Computed properties of Ge5Si5C2 (Cm)

This crystal was modelled from Sn5Si5C2 (Cm; itself made from Si by substitution) by replacing Sn by Ge.

The geometry is from r2SCAN (our DFT code, 500 eV cutoff) under symmetry constraints. Values from PBEsol (our DFT code) and the hybrid HSEsol+SOC (our DFT code) follow a separate relaxation.

Computing times, on virtual CPUs of a shared AMD EPYC server
Method | k-points | One run
r2SCAN (our DFT code) | 7×4×7 | 1.8 min on 1 CPU
PBEsol (our DFT code) | 7×4×7 | 83 s on 1 CPU
MS-B86bl (VASP) | 7×4×7 | not given
r2SCAN+SOC (our DFT code) | 7×4×7 | 2.2 min on 2 CPUs
HSE06 (our DFT code) | 7×4×7 | 66 s on 6 CPUs
HSEsol+SOC (our DFT code) | 7×4×7 | 5.9 min on 16 CPUs
One run is the wall time to compute the 12-atom cell from scratch, at fixed geometry with those k-points, plus any analysis of its bands, orbitals and charges, which differs between methods.

The formation energy's elemental references include diamond-cubic C. The hardness isn't simulated, but is estimated as 0.151 times the shear modulus, by Teter's empirical rule. In tests on known covalent crystals, that was typically within 20% of the measured hardness, and at times 50% off. It leaves out the hardening of real samples by alloying, dopants and other defects. HSEsol+SOC tends to make a metal's bands too wide and its moments too large, so a GGA is often nearer to measurement. HSEsol is HSE06's screened hybrid on PBEsol in place of PBE. The density of states is a broadened average over interpolated bands, and can be 20% or more from the value at the Fermi level itself.

Monoclinic, Cm (No. 8), with a = 16.070 Å, b = 3.684 Å, c = 7.421 Å, β = 103.5°
C 2a (0.1666, 0, 0.061), 2a (0.5048, 0, 0.765)
Si 2a (0.2430, 0, 0.894), 2a (0.1635, 0, 0.591), 2a (0.9170, 0, 0.204), 2a (0.8310, 0, 0.919), 2a (0.8334, 0, 0.414)
Ge 2a (0.5740, 0, 0.571), 2a (0.5058, 0, 0.248), 2a (0.2374, 0, 0.339), 2a (0.9308, 0, 0.725), 2a (0.5926, 0, 0.019)

Property | r2SCAN | PBEsol | HSEsol+SOC
Formation energy (eV/atom) | 0.330 | 0.330 | n/a
Volume per atom (Å³) | 17.80 | 17.67 | 17.40
Bulk modulus (GPa) | n/a | 96 | n/a
Vickers hardness estimate (GPa) | n/a | 9.6 | n/a
Density of states within 0.4 eV of E_F (states/eV per atom) | 0.06 | 0.11 | n/a

It has no band gap in r2SCAN.

At 0 K, r2SCAN finds no imaginary vibration at the zone centre. In r2SCAN it is unstable against its elements.